Relaxed structures: Fe6GaBi

In Fe6GaBi, one Fe atom in 18 (site 1 of 2) was replaced by Mn, Ni or Cu. All runs used one cell of 24 atoms, in which the atoms and the lattice relaxed.

Fe6GaBi (P-6m2), spin-polarized, relaxed in PBEsol:
{"group": "P-6m2", "cell": {"a": 5.314, "c": 4.233}, "sites": [["Bi", "1e", "2/3", "1/3", 0], ["Fe", "3j", 0.159, 0.3179, 0], ["Fe", "3k", 0.2986, 0.1493, 0.5], ["Ga", "1d", "1/3", "2/3", 0.5]]}

Mn substituting for Fe (site 1 of 2) in Fe6GaBi (P-6m2), 1 in 18, spin-polarized, relaxed in PBEsol:
24
Lattice="5.311 0 4.2307 -2.6562 4.5994 4.2316 -2.6562 -4.5994 4.2316" pbc="T T T"
Fe -0.007 -1.372 2.113
Fe -1.197 0.688 2.122
Fe 1.185 0.678 2.125
Mn -2.656 -3.138 4.232
Bi -0.003 -3.069 4.233
Fe -1.258 -0.721 4.233
Fe 1.268 -0.732 4.23
Bi -2.656 1.536 4.232
Fe 0.003 1.466 4.231
Bi 2.657 1.53 4.229
Fe -1.379 3.863 4.233
Ga -2.655 -1.534 6.346
Ga 2.654 -1.534 6.348
Fe -0.001 -1.376 6.347
Fe 1.188 0.688 6.343
Ga -0.001 3.066 6.347
Fe -1.189 0.688 6.351
Fe -1.269 -0.732 8.464
Fe 1.257 -0.721 8.461
Fe -0.004 1.466 8.462
Fe 1.378 3.863 8.461
Fe 0.006 -1.372 10.581
Fe -1.187 0.678 10.569
Fe 1.195 0.688 10.572

Ni substituting for Fe (site 1 of 2) in Fe6GaBi (P-6m2), 1 in 18, spin-polarized, relaxed in PBEsol:
24
Lattice="5.2943 0 4.2287 -2.6466 4.6147 4.228 -2.6466 -4.6147 4.228" pbc="T T T"
Fe 0.001 -1.398 2.121
Fe -1.188 0.665 2.109
Fe 1.177 0.67 2.119
Bi -0.025 -3.085 4.237
Ni -2.647 -3.008 4.228
Fe -1.226 -0.707 4.223
Fe 1.278 -0.746 4.224
Bi -2.647 1.539 4.228
Fe 0.003 1.487 4.229
Fe -1.385 3.875 4.227
Ga -2.647 -1.552 6.333
Fe 0 -1.388 6.342
Fe 1.186 0.686 6.333
Ga 0 3.069 6.342
Ga 2.648 -1.552 6.352
Fe -1.185 0.686 6.352
Bi 0.026 -3.085 8.447
Fe -1.277 -0.746 8.46
Fe 1.227 -0.707 8.462
Fe -0.002 1.487 8.456
Fe 1.386 3.875 8.458
Fe 0 -1.398 10.564
Fe -1.176 0.67 10.565
Fe 1.189 0.665 10.575

Cu substituting for Fe (site 1 of 2) in Fe6GaBi (P-6m2), 1 in 18, spin-polarized, relaxed in PBEsol:
24
Lattice="5.3206 0 4.2304 -2.6582 4.624 4.2277 -2.6582 -4.624 4.2277" pbc="T T T"
Fe -0.007 -1.401 2.121
Fe -1.196 0.667 2.108
Fe 1.176 0.665 2.121
Cu -2.658 -3.026 4.228
Fe -1.216 -0.705 4.22
Fe 1.281 -0.744 4.215
Bi -2.658 1.541 4.228
Fe -0.008 1.487 4.231
Bi 2.656 1.529 4.219
Fe -1.376 3.879 4.238
Ga 2.66 -1.537 6.328
Fe 0.002 -1.39 6.343
Fe -1.181 0.685 6.35
Fe 1.185 0.685 6.336
Ga 0.002 3.073 6.343
Ga -2.655 -1.537 6.358
Fe 1.38 3.879 8.448
Fe -1.277 -0.744 8.471
Fe 1.22 -0.705 8.465
Bi -2.652 1.529 8.467
Fe 0.012 1.487 8.455
Fe 0.011 -1.401 10.565
Fe -1.172 0.665 10.565
Fe 1.2 0.667 10.578
